Relaxed structures: Cd2SnGeAs4

In Cd2SnGeAs4, a fraction x of the Cd atoms was replaced by Hg. Every composition used one cell of 8 atoms with 2 of these sites, and the atoms and the lattice relaxed.

Cd2SnGeAs4 (I-42m), relaxed in MS1 (VASP):
{"group": "I-42m", "cell": {"a": 5.926, "c": 12.279}, "sites": [["As", "8i", 0.2357, 0.2357, 0.6217], ["Cd", "4d", 0, 0.5, 0.25], ["Ge", "2b", 0, 0, 0.5], ["Sn", "2a", 0, 0, 0]]}

Cd2SnGeAs4 (I-42m), relaxed in HSEsol (our DFT code):
{"group": "I-42m", "cell": {"a": 5.844, "c": 12.167}, "sites": [["As", "8i", 0.236, 0.236, 0.621], ["Cd", "4d", 0, 0.5, 0.25], ["Ge", "2b", 0, 0, 0.5], ["Sn", "2a", 0, 0, 0]]}

CdHgSnGeAs4 (I-4), relaxed in PBEsol (our DFT code):
{"group": "I-4", "cell": {"a": 5.909, "c": 12.172}, "sites": [["As", "8g", 0.2356, 0.7636, 0.3774], ["Cd", "2c", 0, 0.5, 0.25], ["Ge", "2b", 0, 0, 0.5], ["Hg", "2d", 0, 0.5, 0.75], ["Sn", "2a", 0, 0, 0]]}

CdHgSnGeAs4 (I-4), relaxed in MS1 (VASP):
{"group": "I-4", "cell": {"a": 5.93, "c": 12.243}, "sites": [["As", "8g", 0.235, 0.2368, 0.6224], ["Cd", "2c", 0, 0.5, 0.25], ["Ge", "2b", 0, 0, 0.5], ["Hg", "2d", 0, 0.5, 0.75], ["Sn", "2a", 0, 0, 0]]}

CdHgSnGeAs4 (I-4), relaxed in HSE06 (our DFT code):
{"group": "I-4", "cell": {"a": 5.911, "c": 12.301}, "sites": [["As", "8g", 0.2362, 0.7637, 0.3793], ["Cd", "2c", 0, 0.5, 0.25], ["Ge", "2b", 0, 0, 0.5], ["Hg", "2d", 0, 0.5, 0.75], ["Sn", "2a", 0, 0, 0]]}

CdHgSnGeAs4 (I-4), relaxed in HSEsol (our DFT code):
{"group": "I-4", "cell": {"a": 5.853, "c": 12.146}, "sites": [["As", "8g", 0.2361, 0.7637, 0.3787], ["Cd", "2c", 0, 0.5, 0.25], ["Ge", "2b", 0, 0, 0.5], ["Hg", "2d", 0, 0.5, 0.75], ["Sn", "2a", 0, 0, 0]]}

CdHgSnGeAs4 (I-4), relaxed in LDA (CP2K):
{"group": "I-4", "cell": {"a": 5.856, "c": 12.083}, "sites": [["As", "8g", 0.2361, 0.763, 0.3778], ["Cd", "2c", 0, 0.5, 0.25], ["Ge", "2b", 0, 0, 0.5], ["Hg", "2d", 0, 0.5, 0.75], ["Sn", "2a", 0, 0, 0]]}

Hg2SnGeAs4 (I-42m), relaxed in PBEsol (our DFT code):
{"group": "I-42m", "cell": {"a": 5.924, "c": 12.17}, "sites": [["As", "8i", 0.2362, 0.2362, 0.6228], ["Ge", "2b", 0, 0, 0.5], ["Hg", "4d", 0, 0.5, 0.25], ["Sn", "2a", 0, 0, 0]]}

Hg2SnGeAs4 (I-42m), relaxed in MS1 (VASP):
{"group": "I-42m", "cell": {"a": 5.95, "c": 12.179}, "sites": [["As", "8i", 0.2361, 0.2361, 0.6234], ["Ge", "2b", 0, 0, 0.5], ["Hg", "4d", 0, 0.5, 0.25], ["Sn", "2a", 0, 0, 0]]}

Hg2SnGeAs4 (I-42m), relaxed in HSE06 (our DFT code):
{"group": "I-42m", "cell": {"a": 5.924, "c": 12.27}, "sites": [["As", "8i", 0.2364, 0.2364, 0.6212], ["Ge", "2b", 0, 0, 0.5], ["Hg", "4d", 0, 0.5, 0.25], ["Sn", "2a", 0, 0, 0]]}

Hg2SnGeAs4 (I-42m), relaxed in HSEsol (our DFT code):
{"group": "I-42m", "cell": {"a": 5.868, "c": 12.11}, "sites": [["As", "8i", 0.2363, 0.2363, 0.6217], ["Ge", "2b", 0, 0, 0.5], ["Hg", "4d", 0, 0.5, 0.25], ["Sn", "2a", 0, 0, 0]]}

Hg2SnGeAs4 (I-42m), relaxed in LDA (CP2K):
{"group": "I-42m", "cell": {"a": 5.869, "c": 12.084}, "sites": [["As", "8i", 0.2367, 0.2367, 0.6223], ["Ge", "2b", 0, 0, 0.5], ["Hg", "4d", 0, 0.5, 0.25], ["Sn", "2a", 0, 0, 0]]}
